Relaxed structures: Ta13W3

One point defect at a time was put into Ta13W3: W vacancy (next to 7 Ta and 1 W); H interstitial. The perfect cell has 32 atoms. Its lattice was held, and the atoms relaxed.

Ta13W3 (Amm2), relaxed in r2SCAN+D3(BJ):
{"group": "Amm2", "cell": {"a": 6.507, "b": 9.219, "c": 9.259}, "sites": [["Ta", "2a", 0, 0, 0.0006], ["Ta", "2a", 0, 0, 0.4916], ["Ta", "2b", 0.5, 0, 0.0016], ["Ta", "4c", 0.2528, 0, 0.7443], ["Ta", "4d", 0, 0.2442, 0.2462], ["Ta", "4e", 0.5, 0.2446, 0.2468], ["Ta", "8f", 0.2528, 0.2467, 0.4969], ["W", "2b", 0.5, 0, 0.4936], ["W", "4c", 0.2519, 0, 0.2482]]}

A neutral W vacancy (next to 7 Ta and 1 W) in Ta13W3 (Amm2), 32-atom cell, relaxed in r2SCAN:
31
Lattice="6.5361 4.6294 4.6495 6.5361 4.6294 -4.6495 -6.5361 4.6294 -4.6495" pbc="T T T"
Ta -0.037 6.918 -6.931
Ta 3.298 6.923 -6.942
Ta 1.646 9.259 -6.932
Ta 1.659 6.945 -4.664
Ta -0.022 4.629 -4.621
Ta 3.286 4.629 -4.621
Ta -1.664 6.988 -4.622
Ta 4.896 6.961 -4.625
W 3.279 9.259 -4.58
Ta 6.513 9.259 -4.608
Ta 4.896 11.557 -4.625
Ta 0.06 9.259 -4.485
Ta -1.628 4.629 -2.298
Ta 1.661 4.629 -2.262
Ta 4.871 4.629 -2.263
Ta 6.499 6.97 -2.282
Ta 9.834 6.965 -2.293
Ta 0.062 7.076 -2.288
Ta 3.191 7.104 -2.299
W 4.905 9.259 -2.321
W 8.177 9.259 -2.298
Ta 3.191 11.413 -2.299
Ta 0.056 9.259 -0.082
Ta 3.21 9.259 -0.088
W 3.281 4.629 0.042
Ta 4.872 6.9 0.028
Ta 8.196 6.943 -0.015
Ta 1.648 2.393 0.089
Ta 1.648 6.865 0.089
W 4.848 4.629 2.348
Ta 6.598 6.812 2.362

A neutral W vacancy (next to 7 Ta and 1 W) in Ta13W3 (Amm2), 32-atom cell, relaxed in PBEsol:
31
Lattice="6.4905 4.6032 4.6182 6.4905 4.6032 -4.6182 -6.4905 4.6032 -4.6182" pbc="T T T"
Ta -0.032 6.89 -6.886
Ta 3.271 6.891 -6.896
Ta 1.632 9.206 -6.888
Ta 3.271 11.522 -6.896
Ta -0.021 4.603 -4.584
Ta 3.262 4.603 -4.586
Ta -1.648 6.941 -4.591
Ta 1.644 6.908 -4.624
Ta 4.863 6.919 -4.591
W 3.253 9.206 -4.551
Ta 6.471 9.206 -4.58
Ta 4.863 11.493 -4.591
Ta 0.055 9.206 -4.466
Ta -1.621 4.603 -2.278
Ta 4.843 4.603 -2.252
Ta 6.458 6.919 -2.268
Ta 0.053 7.026 -2.273
Ta 3.181 7.049 -2.284
W 4.872 9.206 -2.304
W 8.118 9.206 -2.283
Ta 3.181 11.364 -2.284
Ta 1.646 4.603 -2.249
Ta 0.051 9.206 -0.075
Ta 3.194 9.206 -0.079
W 3.258 4.603 0.04
Ta 4.843 6.868 0.028
Ta 8.135 6.901 -0.005
Ta 1.635 2.367 0.079
Ta 1.635 6.839 0.079
W 4.819 4.603 2.331
Ta 6.543 6.783 2.345

A neutral W vacancy (next to 7 Ta and 1 W) in Ta13W3 (Amm2), 32-atom cell, relaxed in r2SCAN+D3(BJ):
31
Lattice="6.5073 4.6093 4.6294 6.5073 4.6093 -4.6294 -6.5073 4.6093 -4.6294" pbc="T T T"
Ta -0.038 6.892 -6.902
Ta 3.284 6.897 -6.912
Ta 1.638 9.219 -6.903
Ta 3.284 11.541 -6.912
Ta -0.023 4.609 -4.597
Ta 3.273 4.609 -4.598
Ta 1.651 6.913 -4.644
Ta 4.875 6.929 -4.604
Ta -1.655 6.956 -4.602
W 3.26 9.219 -4.557
Ta 6.483 9.219 -4.592
Ta 4.875 11.508 -4.604
Ta 0.064 9.219 -4.464
Ta -1.621 4.609 -2.288
Ta 1.653 4.609 -2.253
Ta 4.851 4.609 -2.255
Ta 6.47 6.936 -2.272
Ta 0.065 7.047 -2.278
Ta 3.174 7.075 -2.289
W 4.885 9.219 -2.31
W 8.14 9.219 -2.288
Ta 3.174 11.362 -2.289
Ta 0.06 9.219 -0.084
Ta 3.194 9.219 -0.088
W 3.268 4.609 0.04
Ta 4.852 6.872 0.027
Ta 8.158 6.915 -0.014
Ta 1.639 2.381 0.089
Ta 1.639 6.837 0.089
W 4.827 4.609 2.338
Ta 6.573 6.781 2.351

A neutral H interstitial in Ta13W3 (Amm2), 32-atom cell, relaxed in r2SCAN:
33
Lattice="6.5361 4.6294 4.6495 6.5361 4.6294 -4.6495 -6.5361 4.6294 -4.6495" pbc="T T T"
Ta 1.703 9.238 -6.894
Ta -1.648 6.967 -4.615
Ta 1.648 6.967 -4.615
Ta 4.873 6.991 -4.634
Ta 0 9.254 -4.552
W 3.27 9.258 -4.586
Ta 6.536 9.264 -4.579
Ta 4.885 11.541 -4.624
H 6.536 5.216 -2.883
Ta -1.649 4.632 -2.276
Ta 1.649 4.632 -2.276
Ta 0 6.997 -2.289
Ta 3.264 6.995 -2.296
Ta 6.536 7.047 -2.285
Ta 9.809 6.995 -2.296
W 1.648 9.258 -2.312
W 4.888 9.264 -2.308
W 8.184 9.264 -2.308
Ta 3.264 11.52 -2.295
Ta 6.536 11.499 -2.285
Ta 9.808 11.52 -2.295
Ta 4.834 4.608 -2.245
Ta 0 9.254 -0.06
Ta 1.663 2.362 0.015
Ta 1.651 6.911 0.026
Ta 4.887 6.918 0.031
Ta 8.185 6.918 0.031
Ta 3.273 9.259 -0.014
Ta 6.536 9.258 -0.005
Ta 9.799 9.259 -0.014
W 3.266 4.629 0.063
W 4.888 4.629 2.337
Ta 6.536 6.898 2.354

A neutral H interstitial in Ta13W3 (Amm2), 32-atom cell, relaxed in PBEsol:
33
Lattice="6.4905 4.6032 4.6182 6.4905 4.6032 -4.6182 -6.4905 4.6032 -4.6182" pbc="T T T"
Ta 1.692 9.184 -6.849
Ta 0 4.604 -4.617
Ta -1.635 6.923 -4.584
Ta 1.635 6.923 -4.584
Ta 4.845 6.942 -4.599
W 3.249 9.206 -4.556
Ta 6.49 9.211 -4.553
Ta 4.854 11.48 -4.593
Ta 0 9.204 -4.533
H 6.49 5.187 -2.864
Ta -1.633 4.605 -2.264
Ta 1.633 4.605 -2.264
Ta 0 6.948 -2.276
Ta 3.241 6.947 -2.279
Ta 9.74 6.947 -2.279
Ta 6.49 7.004 -2.268
W 1.636 9.205 -2.298
W 4.855 9.213 -2.291
W 8.126 9.213 -2.291
Ta 6.49 11.449 -2.271
Ta 3.24 11.461 -2.279
Ta 9.741 11.461 -2.279
Ta 4.799 4.581 -2.231
Ta 0 9.199 -0.059
Ta 1.646 2.339 0.019
Ta 1.637 6.877 0.025
Ta 4.855 6.885 0.032
Ta 8.126 6.885 0.032
Ta 3.25 9.206 -0.007
Ta 9.731 9.206 -0.007
W 3.242 4.603 0.062
W 4.854 4.602 2.321
Ta 6.49 6.866 2.338

A neutral H interstitial in Ta13W3 (Amm2), 32-atom cell, relaxed in r2SCAN+D3(BJ):
33
Lattice="6.5073 4.6093 4.6294 6.5073 4.6093 -4.6294 -6.5073 4.6093 -4.6294" pbc="T T T"
Ta 1.695 9.197 -6.866
Ta -1.64 6.936 -4.595
Ta 1.64 6.936 -4.595
Ta 4.853 6.958 -4.613
W 3.256 9.218 -4.567
Ta 6.507 9.224 -4.561
Ta 4.864 11.492 -4.604
Ta 0 9.214 -4.536
H 6.507 5.193 -2.87
Ta -1.641 4.611 -2.267
Ta 1.641 4.611 -2.267
Ta 0 6.964 -2.279
Ta 3.249 6.962 -2.286
Ta 6.507 7.015 -2.275
Ta 9.765 6.962 -2.286
W 1.641 9.218 -2.302
W 4.867 9.224 -2.298
W 8.148 9.224 -2.298
Ta 3.249 11.471 -2.285
Ta 6.507 11.454 -2.276
Ta 9.765 11.471 -2.285
Ta 4.812 4.588 -2.236
Ta 0 9.213 -0.058
Ta 1.654 2.349 0.016
Ta 1.643 6.883 0.025
Ta 4.866 6.889 0.031
Ta 8.148 6.889 0.031
Ta 3.258 9.219 -0.012
Ta 6.507 9.218 -0.003
Ta 9.756 9.219 -0.012
W 3.252 4.609 0.062
W 4.867 4.609 2.327
Ta 6.507 6.87 2.344
